Relaxed structures: GeSb2Se2Te2

In GeSb2Se2Te2, every Sb atom was replaced by Sc or Bi. Each began in the structure of GeSb2Se2Te2, and the atoms and the lattice relaxed within its symmetry.

GeSb2Se2Te2 (Imm2), unstable to distortion according to a learned potential, relaxed in PBEsol (VASP):
{"group": "Imm2", "cell": {"a": 5.813, "b": 5.884, "c": 11.68}, "sites": [["Ge", "2a", 0, 0, 0.9897], ["Sb", "2a", 0, 0, 0.4739], ["Sb", "2b", 0, 0.5, 0.7461], ["Se", "2a", 0, 0, 0.2518], ["Se", "2b", 0, 0.5, 0.51], ["Te", "2a", 0, 0, 0.7594], ["Te", "2b", 0, 0.5, 0.0192]]}
